Crystal record: GdNi8P5 (Pmmn)

The starting structure is that of PrCo8P5 (Pmmn), with Pr replaced by Gd, and Co replaced by Ni.

VASP relaxed the atoms and the lattice in PBE+U, with PBE PAW potentials (P, Ni_pv, Gd), a 520 eV cutoff, Gaussian smearing of 0.1 eV, U = 6 eV on Gd f and 7×3×3 k-points along the computed cell's own vectors. The spins are collinear and spin–orbit coupling is left out, so no moment has an orbital part. An atom's moment is the part within a sphere round it, so the atoms' moments needn't add up to the cell's. In a test, a search of spin orders like the one below ended with antiparallel spins for three in four known antiferromagnets, and with parallel ones for seven in eight ferromagnets.

Computing times, on virtual CPUs of a shared server
Method | k-points | Work | Runs | Total CPU time
PBE+U (VASP) | 7×3×3 | 1 cell of 28 atoms, relaxed | 5 | 29 h
A total includes any relaxation, mostly from another method's geometry, and further runs for band edges, spin states, other properties or references, whose cells and meshes can differ.

The PBE+U formation energy is against the pure elements, each relaxed by the same method, and has no fitted corrections. In a test on known compounds, such values lay typically 0.05 eV per atom from measured enthalpies, and over 0.18 in one case of ten. It doesn't show whether the crystal is stable against other compounds.

The crystal is orthorhombic, Pmmn (No. 59, origin choice 1), with a = 3.606 Å, b = 10.425 Å, c = 9.343 Å. These and the sites are of the conventional cell, and the computed one has 28 atoms.

Element | Site | Position | Spin moment in PBE+U (μB)
P | 4e | 0, 0.3865, 0.9405 | −0.01
P | 4e | 0, 0.3122, 0.3303 | −0.01
P | 2a | 0, 0, 0.3899 | 0.00
Ni | 4e | 0, 0.1705, 0.5276 | 0.00
Ni | 4e | 0, 0.2430, 0.1085 | −0.02
Ni | 4e | 0, 0.3593, 0.7001 | 0.01
Ni | 2a | 0, 0, 0.1566 | −0.01
Ni | 2b | 0, 1/2, 0.4558 | 0.01
Gd | 2a | 0, 0, 0.8236 | 6.91

Net spin moment of the 28-atom cell: PBE+U gives 14.31 μB
Formation energy: PBE+U gives −0.648 eV/atom
Volume: PBE+U gives 12.54 Å³ per atom

In PBE+U the state given has parallel spins, and no gap or one of under 0.1 eV. Its spins started with sizes of 1.5 μB on Ni and 7 μB on Gd. The crystal was first relaxed from a start with the spin of Gd opposed to those of the 3d metals, and two other patterns of signs were then tried at that geometry. The first state is the one given. The nearest other had antiparallel spins that cancel, and lay 3 meV per atom of Gd above it. So small a difference leaves the true order open. The relaxation kept the symmetry of the atoms and their starting spins. Any distortions of under 0.02 Å were then averaged out.